Relaxed structures: Ta3W3N4

In Ta3W3N4, every W atom was replaced by Ti or V. Each began in the structure of Ta3W3N4, and the atoms and the lattice relaxed within its symmetry.

Ta3W3N4 (P4mm), relaxed in r2SCAN+SOC:
{"group": "P4mm", "cell": {"a": 3.025, "c": 12.703}, "sites": [["N", "1a", 0, 0, 0.1756], ["N", "1a", 0, 0, 0.8255], ["N", "1b", 0.5, 0.5, 0.3204], ["N", "1b", 0.5, 0.5, 0.677], ["Ta", "1a", 0, 0, 0.3539], ["Ta", "1a", 0, 0, 0.6458], ["Ta", "1b", 0.5, 0.5, 0.8533], ["W", "1a", 0, 0, 0.0036], ["W", "1b", 0.5, 0.5, 0.1453], ["W", "1b", 0.5, 0.5, 0.4997]]}

Ta3Ti3N4 (P4mm), relaxed in PBEsol:
{"group": "P4mm", "cell": {"a": 3.032, "c": 12.588}, "sites": [["N", "1a", 0, 0, 0.1618], ["N", "1a", 0, 0, 0.8261], ["N", "1b", 0.5, 0.5, 0.3347], ["N", "1b", 0.5, 0.5, 0.6744], ["Ta", "1a", 0, 0, 0.3298], ["Ta", "1a", 0, 0, 0.6488], ["Ta", "1b", 0.5, 0.5, 0.8516], ["Ti", "1a", 0, 0, 0.0026], ["Ti", "1b", 0.5, 0.5, 0.1718], ["Ti", "1b", 0.5, 0.5, 0.4984]]}

Ta3Ti3N4 (P4mm), relaxed in r2SCAN+SOC:
{"group": "P4mm", "cell": {"a": 3.045, "c": 12.675}, "sites": [["N", "1a", 0, 0, 0.162], ["N", "1a", 0, 0, 0.8249], ["N", "1b", 0.5, 0.5, 0.3342], ["N", "1b", 0.5, 0.5, 0.6755], ["Ta", "1a", 0, 0, 0.3304], ["Ta", "1a", 0, 0, 0.6468], ["Ta", "1b", 0.5, 0.5, 0.853], ["Ti", "1a", 0, 0, 0.0029], ["Ti", "1b", 0.5, 0.5, 0.1723], ["Ti", "1b", 0.5, 0.5, 0.4979]]}

Ta3V3N4 (P4mm), relaxed in r2SCAN:
{"group": "P4mm", "cell": {"a": 3.009, "c": 12.03}, "sites": [["N", "1a", 0, 0, 0.1693], ["N", "1a", 0, 0, 0.8306], ["N", "1b", 0.5, 0.5, 0.3241], ["N", "1b", 0.5, 0.5, 0.6733], ["Ta", "1a", 0, 0, 0.3518], ["Ta", "1a", 0, 0, 0.6399], ["Ta", "1b", 0.5, 0.5, 0.8625], ["V", "1a", 0, 0, 0.008], ["V", "1b", 0.5, 0.5, 0.1427], ["V", "1b", 0.5, 0.5, 0.4978]]}

Ta3V3N4 (P4mm), relaxed in r2SCAN+SOC:
{"group": "P4mm", "cell": {"a": 3.008, "c": 12.031}, "sites": [["N", "1a", 0, 0, 0.1694], ["N", "1a", 0, 0, 0.8306], ["N", "1b", 0.5, 0.5, 0.3241], ["N", "1b", 0.5, 0.5, 0.6734], ["Ta", "1a", 0, 0, 0.3517], ["Ta", "1a", 0, 0, 0.6399], ["Ta", "1b", 0.5, 0.5, 0.8626], ["V", "1a", 0, 0, 0.008], ["V", "1b", 0.5, 0.5, 0.1427], ["V", "1b", 0.5, 0.5, 0.4978]]}

Ta3Ti3N4 (P4mm), held on the lattice of Ta3W3N4, relaxed in r2SCAN:
{"group": "P4mm", "cell": {"a": 3.026, "c": 12.696}, "sites": [["N", "1a", 0, 0, 0.162], ["N", "1a", 0, 0, 0.8248], ["N", "1b", 0.5, 0.5, 0.3341], ["N", "1b", 0.5, 0.5, 0.6758], ["Ta", "1a", 0, 0, 0.3301], ["Ta", "1a", 0, 0, 0.6467], ["Ta", "1b", 0.5, 0.5, 0.8533], ["Ti", "1a", 0, 0, 0.0032], ["Ti", "1b", 0.5, 0.5, 0.1723], ["Ti", "1b", 0.5, 0.5, 0.4977]]}

Ta3Ti3N4 (P4mm), held on the lattice of Ta3W3N4, relaxed in PBEsol:
{"group": "P4mm", "cell": {"a": 3.02, "c": 12.571}, "sites": [["N", "1a", 0, 0, 0.1618], ["N", "1a", 0, 0, 0.826], ["N", "1b", 0.5, 0.5, 0.3346], ["N", "1b", 0.5, 0.5, 0.6745], ["Ta", "1a", 0, 0, 0.33], ["Ta", "1a", 0, 0, 0.6486], ["Ta", "1b", 0.5, 0.5, 0.8518], ["Ti", "1a", 0, 0, 0.0027], ["Ti", "1b", 0.5, 0.5, 0.1716], ["Ti", "1b", 0.5, 0.5, 0.4983]]}

Ta3Ti3N4 (P4mm), held on the lattice of Ta3W3N4, relaxed in r2SCAN+SOC:
{"group": "P4mm", "cell": {"a": 3.025, "c": 12.703}, "sites": [["N", "1a", 0, 0, 0.1619], ["N", "1a", 0, 0, 0.8248], ["N", "1b", 0.5, 0.5, 0.3341], ["N", "1b", 0.5, 0.5, 0.6758], ["Ta", "1a", 0, 0, 0.3299], ["Ta", "1a", 0, 0, 0.647], ["Ta", "1b", 0.5, 0.5, 0.8533], ["Ti", "1a", 0, 0, 0.0031], ["Ti", "1b", 0.5, 0.5, 0.1723], ["Ti", "1b", 0.5, 0.5, 0.4977]]}
